Relaxed structures: CuSn2GaO4

One point defect at a time was put into CuSn2GaO4: O vacancy (next to 1 Cu, 2 Ga and 1 Sn); Cu vacancy; Cu-on-Sn antisite. The perfect cell has 32 atoms. Its lattice was held, and the atoms relaxed.

CuSn2GaO4 (C2/m), relaxed in r2SCAN+D3(BJ)-ATM:
{"group": "C2/m", "cell": {"a": 11.749, "b": 3.22, "c": 6.075, "beta": 106.18}, "sites": [["Cu", "2c", 0, 0, 0.5], ["Ga", "2b", 0, 0.5, 0], ["O", "4i", 0.0403, 0, 0.2244], ["O", "4i", 0.1659, 0.5, 0.0268], ["Sn", "4i", 0.2388, 0, 0.2553]]}

A neutral O vacancy (next to 1 Cu, 2 Ga and 1 Sn) in CuSn2GaO4 (C2/m), 32-atom cell, relaxed in r2SCAN:
31
Lattice="-7.1329 -1.6168 1.4476 4.3575 -4.8505 3.9845 -2.7754 6.4673 5.4321" pbc="T T T"
Sn -4.437 -1.625 1.952
O -5.63 0.059 2.546
Cu -1.325 -3.128 2.643
Cu -1.687 -0.053 2.56
O 2.889 -3.25 2.885
Sn 1.56 -1.647 3.457
Sn 1.81 -4.856 4.066
O -4.356 -1.603 4.221
O -4.304 1.597 4.265
O -1.781 -3.084 4.445
O -1.758 3.141 4.428
O -1.854 -0.028 4.53
Sn -5.587 0 4.927
Sn -5.548 3.258 4.947
Ga -2.634 -4.591 5.241
Ga -2.639 4.611 5.239
Ga -2.799 -1.553 5.412
Ga -2.777 1.55 5.454
Sn 0.063 -3.162 6.044
Sn -0.07 0.02 5.97
O -3.699 -3.171 6.259
O -3.8 -0.014 6.346
O -3.678 3.178 6.276
O -1.264 1.608 6.583
O -1.291 -1.595 6.656
Sn -7.081 1.529 7.52
O -8.408 3.166 8.017
Cu -4.108 -3.28 8.063
Cu -4.26 -0.02 8.17
O 0.084 0.029 8.345
O -4.693 -0.02 10.017

A neutral O vacancy (next to 1 Cu, 2 Ga and 1 Sn) in CuSn2GaO4 (C2/m), 32-atom cell, relaxed in PBEsol:
31
Lattice="-7.0056 -1.6182 1.4114 4.3044 -4.8547 4.0066 -2.7012 6.4729 5.4181" pbc="T T T"
Sn -4.283 -1.628 1.955
Cu -1.677 -0.057 2.534
O -5.502 0.058 2.528
Cu -1.317 -3.105 2.632
O 2.851 -3.253 2.89
Sn 1.49 -1.651 3.46
O -4.274 -1.608 4.207
O -4.222 1.603 4.256
O -1.716 -3.078 4.428
O -1.685 3.134 4.424
O -1.787 -0.023 4.506
Sn -5.534 0 4.878
Sn -5.489 3.263 4.91
Ga -2.55 -4.597 5.231
Ga -2.562 4.621 5.234
Ga -2.725 -1.556 5.401
Ga -2.705 1.546 5.455
Sn 0.012 0.02 5.968
Sn 0.169 -3.166 6.069
O -3.626 -3.187 6.252
O -3.722 -0.016 6.341
O -3.611 3.196 6.265
O -1.198 1.609 6.603
O -1.224 -1.598 6.651
Sn -6.87 1.53 7.475
Cu -4.009 -3.301 8.046
O -8.212 3.17 7.982
Cu -4.157 -0.024 8.154
O 0.123 0.025 8.323
Sn -0.927 1.615 9.429
O -4.545 -0.016 9.99

A neutral O vacancy (next to 1 Cu, 2 Ga and 1 Sn) in CuSn2GaO4 (C2/m), 32-atom cell, relaxed in r2SCAN+D3(BJ)-ATM:
31
Lattice="-7.0339 -1.6101 1.4339 4.3068 -4.8304 3.995 -2.7271 6.4405 5.4289" pbc="T T T"
Sn -4.34 -1.622 1.959
Cu -1.639 -0.049 2.549
O -5.536 0.059 2.542
Cu -1.308 -3.11 2.643
O 2.851 -3.235 2.883
Sn 1.507 -1.643 3.449
Sn 1.79 -4.833 4.059
O -4.297 -1.599 4.213
O -4.249 1.593 4.261
O -1.736 -3.07 4.448
O -1.718 3.124 4.432
O -1.805 -0.026 4.523
Sn -5.538 -0.001 4.904
Sn -5.504 3.247 4.925
Ga -2.585 -4.576 5.244
Ga -2.596 4.594 5.244
Ga -2.752 -1.548 5.407
Ga -2.731 1.545 5.453
Sn -0.03 0.02 5.976
Sn 0.11 -3.145 6.063
O -3.653 -3.165 6.254
O -3.748 -0.015 6.338
O -3.637 3.17 6.271
O -1.227 1.602 6.591
O -1.258 -1.587 6.658
Sn -6.938 1.522 7.513
O -8.272 3.151 8.007
Cu -4.043 -3.276 8.06
Cu -4.187 -0.019 8.166
O 0.091 0.027 8.339
O -4.598 -0.017 10.017

A neutral Cu vacancy in CuSn2GaO4 (C2/m), 32-atom cell, relaxed in r2SCAN:
{"group": "P-1", "cell": {"a": 7.456, "b": 7.641, "c": 8.89, "alpha": 71.27, "beta": 74.96, "gamma": 72.14}, "sites": [["Cu", "1c", 0, 0.5, 0], ["Cu", "2i", 0.2474, 0.254, 0.7533], ["Ga", "2i", 0.1282, 0.372, 0.3736], ["Ga", "2i", 0.3741, 0.1283, 0.1275], ["O", "2i", 0.0131, 0.8195, 0.5148], ["O", "2i", 0.0984, 0.3118, 0.1663], ["O", "2i", 0.1423, 0.4383, 0.5827], ["O", "2i", 0.2359, 0.9337, 0.2367], ["O", "2i", 0.2549, 0.5771, 0.2646], ["O", "2i", 0.3571, 0.0639, 0.9187], ["O", "2i", 0.3816, 0.204, 0.3182], ["O", "2i", 0.4826, 0.6806, 0.9922], ["Sn", "2i", 0.0548, 0.9166, 0.701], ["Sn", "2i", 0.1977, 0.8344, 0.0515], ["Sn", "2i", 0.3011, 0.6672, 0.4507], ["Sn", "2i", 0.4558, 0.5906, 0.7948]]}

A neutral Cu vacancy in CuSn2GaO4 (C2/m), 32-atom cell, relaxed in PBEsol:
{"group": "P-1", "cell": {"a": 7.327, "b": 7.626, "c": 8.863, "alpha": 71.59, "beta": 75.65, "gamma": 72.67}, "sites": [["Cu", "1c", 0, 0.5, 0], ["Cu", "2i", 0.2458, 0.255, 0.7549], ["Ga", "2i", 0.1305, 0.3711, 0.3739], ["Ga", "2i", 0.376, 0.1281, 0.1283], ["O", "2i", 0.0125, 0.8207, 0.5142], ["O", "2i", 0.0983, 0.3118, 0.1657], ["O", "2i", 0.1439, 0.4382, 0.5839], ["O", "2i", 0.2368, 0.9326, 0.2384], ["O", "2i", 0.2563, 0.578, 0.2652], ["O", "2i", 0.3544, 0.064, 0.9188], ["O", "2i", 0.3874, 0.2043, 0.3191], ["O", "2i", 0.4803, 0.6797, 0.993], ["Sn", "2i", 0.0586, 0.9184, 0.7012], ["Sn", "2i", 0.1914, 0.8321, 0.0533], ["Sn", "2i", 0.3057, 0.6689, 0.4518], ["Sn", "2i", 0.4493, 0.5864, 0.7964]]}

A neutral Cu vacancy in CuSn2GaO4 (C2/m), 32-atom cell, relaxed in r2SCAN+D3(BJ)-ATM:
{"group": "P-1", "cell": {"a": 7.357, "b": 7.605, "c": 8.854, "alpha": 71.68, "beta": 75.24, "gamma": 72.54}, "sites": [["Cu", "1c", 0, 0.5, 0], ["Cu", "2i", 0.2477, 0.2541, 0.7531], ["Ga", "2i", 0.129, 0.3717, 0.3743], ["Ga", "2i", 0.375, 0.1281, 0.1279], ["O", "2i", 0.0133, 0.8203, 0.5142], ["O", "2i", 0.0978, 0.3112, 0.1666], ["O", "2i", 0.1439, 0.4392, 0.5823], ["O", "2i", 0.2354, 0.9333, 0.237], ["O", "2i", 0.2555, 0.5776, 0.2644], ["O", "2i", 0.3558, 0.063, 0.9188], ["O", "2i", 0.3847, 0.2044, 0.3188], ["O", "2i", 0.4816, 0.6801, 0.9923], ["Sn", "2i", 0.0578, 0.9182, 0.7002], ["Sn", "2i", 0.1942, 0.8322, 0.0524], ["Sn", "2i", 0.3044, 0.6699, 0.4497], ["Sn", "2i", 0.4524, 0.5878, 0.7958]]}

A neutral Cu-on-Sn antisite in CuSn2GaO4 (C2/m), 32-atom cell, spin-polarized, relaxed in r2SCAN:
32
Lattice="-7.1329 -1.6168 1.4476 4.3575 -4.8505 3.9845 -2.7754 6.4673 5.4321" pbc="T T T"
O -1.015 -0.007 0.86
Sn -4.432 -1.576 1.874
O -5.671 0.007 2.64
Cu -1.407 -3.255 2.738
Cu -1.463 0.024 2.679
O 2.819 -3.106 2.825
Cu -1.387 3.213 2.759
Sn 1.56 -1.596 3.485
O -4.289 -1.604 4.244
O -4.283 1.61 4.257
O -1.835 -3.236 4.541
O -1.818 0.029 4.532
O -1.798 3.18 4.585
Sn -5.529 0.004 4.918
Sn -5.563 3.224 4.913
Ga -2.795 -1.61 5.433
Ga -2.821 -4.8 5.459
Ga -2.783 1.606 5.486
Ga -2.801 4.793 5.468
Sn -0.029 -3.259 5.918
Sn -0.037 -0.001 5.946
O -3.734 0.001 6.346
O -3.768 -3.206 6.369
O -3.741 3.206 6.372
O -1.265 -1.639 6.582
O -1.265 1.6 6.732
Sn -7.158 1.615 7.433
O -8.4 3.273 8.026
Cu -4.2 0.022 8.147
O 0.095 -0.142 8.241
Cu -0.585 1.597 8.637
O -4.643 0.033 9.947

A neutral Cu-on-Sn antisite in CuSn2GaO4 (C2/m), 32-atom cell, spin-polarized, relaxed in PBEsol:
32
Lattice="-7.0056 -1.6182 1.4114 4.3044 -4.8547 4.0066 -2.7012 6.4729 5.4181" pbc="T T T"
O -0.994 -0.004 0.888
Sn -4.27 -1.586 1.875
O -5.534 0.005 2.603
Cu -1.37 -3.232 2.722
Cu -1.389 0.009 2.693
Cu -1.345 3.22 2.743
O 2.792 -3.131 2.819
Sn 1.512 -1.621 3.477
O -4.212 -1.613 4.215
O -4.209 1.615 4.233
O -1.747 -3.235 4.522
O -1.755 0.016 4.516
O -1.729 3.195 4.554
Sn -5.471 0.002 4.881
Sn -5.481 3.25 4.882
Ga -2.742 -4.831 5.439
Ga -2.719 -1.613 5.413
Ga -2.722 4.829 5.437
Ga -2.712 1.612 5.458
Sn 0.056 -3.255 5.916
Sn 0.041 0.012 5.983
O -3.686 -3.22 6.348
O -3.675 -0.007 6.325
O -3.677 3.231 6.345
O -1.203 -1.637 6.586
O -1.227 1.605 6.711
Sn -6.956 1.602 7.414
O -8.204 3.268 7.992
Cu -4.097 0.003 8.12
O 0.13 -0.116 8.219
Cu -0.665 1.604 8.708
O -4.477 0.023 9.922

A neutral Cu-on-Sn antisite in CuSn2GaO4 (C2/m), 32-atom cell, spin-polarized, relaxed in r2SCAN+D3(BJ)-ATM:
32
Lattice="-7.0339 -1.6101 1.4339 4.3068 -4.8304 3.995 -2.7271 6.4405 5.4289" pbc="T T T"
O -1.015 -0.007 0.858
Sn -4.331 -1.57 1.877
O -5.58 0.006 2.633
Cu -1.378 -3.241 2.735
Cu -1.434 0.022 2.683
O 2.782 -3.097 2.826
Cu -1.361 3.2 2.756
Sn 1.513 -1.593 3.475
O -4.23 -1.599 4.233
O -4.226 1.604 4.248
O -1.781 -3.224 4.541
O -1.773 0.027 4.535
O -1.751 3.169 4.584
Sn -5.478 0.003 4.9
Sn -5.513 3.216 4.891
Ga -2.748 -1.605 5.429
Ga -2.77 -4.783 5.454
Ga -2.738 1.601 5.483
Ga -2.752 4.776 5.462
Sn 0.018 -3.245 5.93
Sn 0.005 0.001 5.96
O -3.688 -0.001 6.337
O -3.717 -3.194 6.359
O -3.693 3.196 6.363
O -1.229 -1.632 6.586
O -1.234 1.594 6.733
Sn -7.016 1.607 7.431
O -8.263 3.259 8.016
Cu -4.126 0.022 8.143
O 0.105 -0.139 8.239
Cu -0.597 1.593 8.65
O -4.543 0.034 9.947
